Monoclinic Mg2Cd2Zn2Se5S from first principles

This crystal was derived from MgCdZnS3 (Imm2; itself made from ZnS by substitution) by replacing 83.3% of the S by Se in an ordered pattern.

The geometry is from PBEsol (VASP, 450 eV cutoff) under symmetry constraints. Single-point runs followed with the hybrid HSE06 (VASP). Values from the machine-learned potential PET-OMat-S follow a separate relaxation.

Computing times, on virtual CPUs of a shared Intel Xeon server
Method | k-points | One run
PBEsol (VASP) | 4×4×4 | not given
r2SCAN (GPAW) | 4×4×4 | 4.4 min on 8 CPUs
SOGGA11-X (VASP) | 2×3×3 | not given
HSE06 (VASP) | 2×3×3 | not given
PET-OMat-S | n/a | under 1 s on 1 CPU
One run is the wall time to compute the 12-atom cell from scratch, at fixed geometry with those k-points, plus any analysis of its bands, orbitals and charges, which differs between methods.

The formation energy's elemental references include the S8 molecule.

Monoclinic, C2 (No. 5), with a = 5.826 Å, b = 17.599 Å, c = 5.826 Å, β = 90.1°
Mg 4c (0.257, 0.5755, 0.241)
S 2a (0, 0.9935, 0)
Se 2b (0, 0.4946, 1/2), 2a (0, 0.3445, 0), 2b (0, 0.8457, 1/2), 2a (0, 0.6619, 0), 2b (0, 0.1603, 1/2)
Zn 4c (0.244, 0.9213, 0.242)
Cd 4c (0.250, 0.2529, 0.254)

Property | Method and value
Band gap (eV) | PBEsol gives 1.28, HSE06 gives 2.43
Formation energy (eV/atom) | PBEsol gives −0.823, PET-OMat-S gives −0.867
Volume per atom (Å³) | PBEsol gives 24.89, PET-OMat-S gives 26.06
Bulk modulus (GPa) | PBEsol gives 56, PET-OMat-S gives 49
Harmonic-mean electron mass (m_e) | PBEsol gives 0.122
Harmonic-mean hole mass (m_e) | PBEsol gives 0.32

In PBEsol the gap is direct in this ordered cell; the valence edge is mainly Se p; the conduction edge is mainly Se s, Zn s and Cd s. SOGGA11-X typically makes a semiconductor's gap 1.6 eV too wide. The hybrid SOGGA11-X in the program VASP disagrees on the band gap, giving 4.14 eV.

At 0 K, PBEsol finds no imaginary vibration at the zone centre.